Relaxed structures: Y8SiAs4S3

In Y8SiAs4S3, one As atom in 8 (site 1 of 2) was replaced by Ge, Sb or Bi. All runs used one cell of 32 atoms, in which the atoms and the lattice relaxed.

Y8SiAs4S3 (R-3m), relaxed in r2SCAN+D3(BJ):
{"group": "R-3m", "cell": {"a": 8.065, "c": 19.707}, "sites": [["As", "3b", 0, 0, 0.5], ["As", "9d", 0, 0.5, 0.5], ["S", "9e", 0, 0.5, 0], ["Si", "3a", 0, 0, 0], ["Y", "6c", 0, 0, 0.2493], ["Y", "18h", 0.0027, 0.5014, 0.7492]]}

Y8SiAs4S3 (R-3m), relaxed in HSE06:
{"group": "R-3m", "cell": {"a": 8.085, "c": 19.761}, "sites": [["As", "3b", 0, 0, 0.5], ["As", "9d", 0, 0.5, 0.5], ["S", "9e", 0, 0.5, 0], ["Si", "3a", 0, 0, 0], ["Y", "6c", 0, 0, 0.2491], ["Y", "18h", 0.0031, 0.5015, 0.7492]]}

Y8SiAs4S3 (R-3m), relaxed in HISS:
{"group": "R-3m", "cell": {"a": 8.084, "c": 19.759}, "sites": [["As", "3b", 0, 0, 0.5], ["As", "9d", 0, 0.5, 0.5], ["S", "9e", 0, 0.5, 0], ["Si", "3a", 0, 0, 0], ["Y", "6c", 0, 0, 0.2489], ["Y", "18h", 0.0036, 0.5018, 0.7494]]}

Ge substituting for As (site 1 of 2) in Y8SiAs4S3 (R-3m), 1 in 8, relaxed in r2SCAN:
{"group": "R-3m", "cell": {"a": 8.115, "c": 39.637}, "sites": [["As", "3a", 0, 0, 0], ["As", "9d", 0, 0.5, 0.5], ["As", "9e", 0, 0.5, 0], ["Ge", "3b", 0, 0, 0.5], ["S", "18h", 0.0014, 0.5007, 0.7497], ["Si", "6c", 0, 0, 0.2498], ["Y", "6c", 0, 0, 0.1258], ["Y", "6c", 0, 0, 0.3746], ["Y", "18h", 0.0003, 0.5001, 0.875], ["Y", "18h", 0.0032, 0.5016, 0.3755]]}

Ge substituting for As (site 1 of 2) in Y8SiAs4S3 (R-3m), 1 in 8, relaxed in PBEsol:
{"group": "R-3m", "cell": {"a": 8.005, "c": 39.085}, "sites": [["As", "3b", 0, 0, 0.5], ["As", "9d", 0, 0.5, 0.5], ["As", "9e", 0, 0.5, 0], ["Ge", "3a", 0, 0, 0], ["S", "18h", 0.0011, 0.5005, 0.2498], ["Si", "6c", 0, 0, 0.2502], ["Y", "6c", 0, 0, 0.125], ["Y", "6c", 0, 0, 0.3746], ["Y", "18h", 0.0003, 0.5002, 0.6246], ["Y", "18h", 0.0011, 0.5005, 0.8756]]}

Ge substituting for As (site 1 of 2) in Y8SiAs4S3 (R-3m), 1 in 8, relaxed in r2SCAN+D3(BJ):
{"group": "R-3m", "cell": {"a": 8.072, "c": 39.422}, "sites": [["As", "3a", 0, 0, 0], ["As", "9d", 0, 0.5, 0.5], ["As", "9e", 0, 0.5, 0], ["Ge", "3b", 0, 0, 0.5], ["S", "18h", 0.0014, 0.5007, 0.7497], ["Si", "6c", 0, 0, 0.2498], ["Y", "6c", 0, 0, 0.1257], ["Y", "6c", 0, 0, 0.3747], ["Y", "18h", 0.0001, 0.5, 0.8751], ["Y", "18h", 0.0028, 0.5014, 0.3755]]}

Ge substituting for As (site 1 of 2) in Y8SiAs4S3 (R-3m), 1 in 8, relaxed in HSE06:
{"group": "R-3m", "cell": {"a": 8.095, "c": 39.542}, "sites": [["As", "3b", 0, 0, 0.5], ["As", "9d", 0, 0.5, 0.5], ["As", "9e", 0, 0.5, 0], ["Ge", "3a", 0, 0, 0], ["S", "18h", 0.0016, 0.5008, 0.2497], ["Si", "6c", 0, 0, 0.2501], ["Y", "6c", 0, 0, 0.1254], ["Y", "6c", 0, 0, 0.3742], ["Y", "18h", 0.0004, 0.5002, 0.3751], ["Y", "18h", 0.0034, 0.5017, 0.8755]]}

Sb substituting for As (site 1 of 2) in Y8SiAs4S3 (R-3m), 1 in 8, relaxed in r2SCAN:
{"group": "R-3m", "cell": {"a": 8.148, "c": 39.802}, "sites": [["As", "3b", 0, 0, 0.5], ["As", "9d", 0, 0.5, 0.5], ["As", "9e", 0, 0.5, 0], ["S", "18h", 0.0014, 0.5007, 0.2496], ["Sb", "3a", 0, 0, 0], ["Si", "6c", 0, 0, 0.2484], ["Y", "6c", 0, 0, 0.1256], ["Y", "6c", 0, 0, 0.3744], ["Y", "18h", 0.0011, 0.5006, 0.8748], ["Y", "18h", 0.0124, 0.5062, 0.3768]]}

Sb substituting for As (site 1 of 2) in Y8SiAs4S3 (R-3m), 1 in 8, relaxed in PBEsol:
{"group": "R-3m", "cell": {"a": 8.039, "c": 39.271}, "sites": [["As", "3b", 0, 0, 0.5], ["As", "9d", 0, 0.5, 0.5], ["As", "9e", 0, 0.5, 0], ["S", "18h", 0.0012, 0.5006, 0.2496], ["Sb", "3a", 0, 0, 0], ["Si", "6c", 0, 0, 0.2482], ["Y", "6c", 0, 0, 0.1252], ["Y", "6c", 0, 0, 0.3749], ["Y", "18h", 0.0007, 0.5004, 0.125], ["Y", "18h", 0.0111, 0.5055, 0.377]]}

Sb substituting for As (site 1 of 2) in Y8SiAs4S3 (R-3m), 1 in 8, relaxed in r2SCAN+D3(BJ):
{"group": "R-3m", "cell": {"a": 8.104, "c": 39.588}, "sites": [["As", "3a", 0, 0, 0], ["As", "9d", 0, 0.5, 0.5], ["As", "9e", 0, 0.5, 0], ["S", "18h", 0.0013, 0.5007, 0.7496], ["Sb", "3b", 0, 0, 0.5], ["Si", "6c", 0, 0, 0.2516], ["Y", "6c", 0, 0, 0.1255], ["Y", "6c", 0, 0, 0.3745], ["Y", "18h", 0.0008, 0.5004, 0.3748], ["Y", "18h", 0.0121, 0.5061, 0.8768]]}

Sb substituting for As (site 1 of 2) in Y8SiAs4S3 (R-3m), 1 in 8, relaxed in HSE06:
{"group": "R-3m", "cell": {"a": 8.124, "c": 39.696}, "sites": [["As", "3b", 0, 0, 0.5], ["As", "9d", 0, 0.5, 0.5], ["As", "9e", 0, 0.5, 0], ["S", "18h", 0.0014, 0.5007, 0.2496], ["Sb", "3a", 0, 0, 0], ["Si", "6c", 0, 0, 0.2484], ["Y", "6c", 0, 0, 0.1256], ["Y", "6c", 0, 0, 0.3745], ["Y", "18h", 0.001, 0.5005, 0.8748], ["Y", "18h", 0.0124, 0.5062, 0.3768]]}

Bi substituting for As (site 1 of 2) in Y8SiAs4S3 (R-3m), 1 in 8, relaxed in r2SCAN:
{"group": "R-3m", "cell": {"a": 8.16, "c": 39.845}, "sites": [["As", "3a", 0, 0, 0], ["As", "9d", 0, 0.5, 0.5], ["As", "9e", 0, 0.5, 0], ["Bi", "3b", 0, 0, 0.5], ["S", "18h", 0.0016, 0.5008, 0.7495], ["Si", "6c", 0, 0, 0.252], ["Y", "6c", 0, 0, 0.1256], ["Y", "6c", 0, 0, 0.3743], ["Y", "18h", 0.0005, 0.5003, 0.3747], ["Y", "18h", 0.0152, 0.5076, 0.8772]]}

Bi substituting for As (site 1 of 2) in Y8SiAs4S3 (R-3m), 1 in 8, relaxed in PBEsol:
{"group": "R-3m", "cell": {"a": 8.051, "c": 39.317}, "sites": [["As", "3a", 0, 0, 0], ["As", "9d", 0, 0.5, 0.5], ["As", "9e", 0, 0.5, 0], ["Bi", "3b", 0, 0, 0.5], ["S", "18h", 0.0015, 0.5007, 0.7496], ["Si", "6c", 0, 0, 0.2523], ["Y", "6c", 0, 0, 0.1251], ["Y", "6c", 0, 0, 0.3748], ["Y", "18h", 0.0014, 0.5007, 0.6252], ["Y", "18h", 0.0142, 0.5071, 0.8775]]}

Bi substituting for As (site 1 of 2) in Y8SiAs4S3 (R-3m), 1 in 8, relaxed in r2SCAN+D3(BJ):
{"group": "R-3m", "cell": {"a": 8.116, "c": 39.629}, "sites": [["As", "3a", 0, 0, 0], ["As", "9d", 0, 0.5, 0.5], ["As", "9e", 0, 0.5, 0], ["Bi", "3b", 0, 0, 0.5], ["S", "18h", 0.0016, 0.5008, 0.7495], ["Si", "6c", 0, 0, 0.2521], ["Y", "6c", 0, 0, 0.1255], ["Y", "6c", 0, 0, 0.3744], ["Y", "18h", 0.0002, 0.5001, 0.3747], ["Y", "18h", 0.0149, 0.5075, 0.8773]]}

Bi substituting for As (site 1 of 2) in Y8SiAs4S3 (R-3m), 1 in 8, relaxed in HSE06:
{"group": "R-3m", "cell": {"a": 8.137, "c": 39.739}, "sites": [["As", "3b", 0, 0, 0.5], ["As", "9d", 0, 0.5, 0.5], ["As", "9e", 0, 0.5, 0], ["Bi", "3a", 0, 0, 0], ["S", "18h", 0.0016, 0.5008, 0.2495], ["Si", "6c", 0, 0, 0.248], ["Y", "6c", 0, 0, 0.1257], ["Y", "6c", 0, 0, 0.3745], ["Y", "18h", 0.0004, 0.5002, 0.8747], ["Y", "18h", 0.0152, 0.5076, 0.3772]]}

Bi substituting for As (site 1 of 2) in Y8SiAs4S3 (R-3m), 1 in 8, relaxed in HISS:
{"group": "R-3m", "cell": {"a": 8.137, "c": 39.732}, "sites": [["As", "3a", 0, 0, 0], ["As", "9d", 0, 0.5, 0.5], ["As", "9e", 0, 0.5, 0], ["Bi", "3b", 0, 0, 0.5], ["S", "18h", 0.0017, 0.5008, 0.7495], ["Si", "6c", 0, 0, 0.252], ["Y", "6c", 0, 0, 0.1256], ["Y", "6c", 0, 0, 0.3742], ["Y", "18h", 0.0009, 0.5005, 0.3746], ["Y", "18h", 0.0156, 0.5078, 0.8771]]}
